Relaxed structures: ZnSiN2

Hydrostatic pressure was applied to ZnSiN2. The atoms and the lattice relaxed at each pressure.

ZnSiN2 (R3m), at 5 GPa, relaxed in r2SCAN+D3(BJ) (VASP):
{"group": "R3m", "cell": {"a": 3.019, "c": 15.377}, "sites": [["N", "3a", 0, 0, 0.449], ["N", "3a", 0, 0, 0.9294], ["Si", "3a", 0, 0, 0.5552], ["Zn", "3a", 0, 0, 0.0636]]}

ZnSiN2 (R3m), at 5 GPa, relaxed in rev-vdW-DF2 (Quantum ESPRESSO):
{"group": "R3m", "cell": {"a": 3.045, "c": 15.462}, "sites": [["N", "3a", 0, 0, 0.2352], ["N", "3a", 0, 0, 0.7164], ["Si", "3a", 0, 0, 0.6095], ["Zn", "3a", 0, 0, 0.101]]}

ZnSiN2 (R3m), at 10 GPa, relaxed in r2SCAN+D3(BJ) (VASP):
{"group": "R3m", "cell": {"a": 2.997, "c": 15.275}, "sites": [["N", "3a", 0, 0, 0.449], ["N", "3a", 0, 0, 0.9297], ["Si", "3a", 0, 0, 0.5555], ["Zn", "3a", 0, 0, 0.0631]]}

ZnSiN2 (R3m), at 10 GPa, relaxed in rev-vdW-DF2 (Quantum ESPRESSO):
{"group": "R3m", "cell": {"a": 3.02, "c": 15.348}, "sites": [["N", "3a", 0, 0, 0.4484], ["N", "3a", 0, 0, 0.9299], ["Si", "3a", 0, 0, 0.5556], ["Zn", "3a", 0, 0, 0.0634]]}

ZnSiN2 (R3m), at 15 GPa, relaxed in r2SCAN+D3(BJ) (VASP):
{"group": "R3m", "cell": {"a": 2.976, "c": 15.185}, "sites": [["N", "3a", 0, 0, 0.449], ["N", "3a", 0, 0, 0.9299], ["Si", "3a", 0, 0, 0.5557], ["Zn", "3a", 0, 0, 0.0626]]}

ZnSiN2 (R3m), at 15 GPa, relaxed in rev-vdW-DF2 (Quantum ESPRESSO):
{"group": "R3m", "cell": {"a": 2.997, "c": 15.248}, "sites": [["N", "3a", 0, 0, 0.4484], ["N", "3a", 0, 0, 0.9302], ["Si", "3a", 0, 0, 0.5558], ["Zn", "3a", 0, 0, 0.0629]]}

ZnSiN2 (R3m), at 20 GPa, relaxed in r2SCAN+D3(BJ) (VASP):
{"group": "R3m", "cell": {"a": 2.956, "c": 15.105}, "sites": [["N", "3a", 0, 0, 0.2347], ["N", "3a", 0, 0, 0.7158], ["Si", "3a", 0, 0, 0.609], ["Zn", "3a", 0, 0, 0.1026]]}

ZnSiN2 (R3m), at 20 GPa, relaxed in rev-vdW-DF2 (Quantum ESPRESSO):
{"group": "R3m", "cell": {"a": 2.976, "c": 15.161}, "sites": [["N", "3a", 0, 0, 0.4484], ["N", "3a", 0, 0, 0.9304], ["Si", "3a", 0, 0, 0.556], ["Zn", "3a", 0, 0, 0.0624]]}
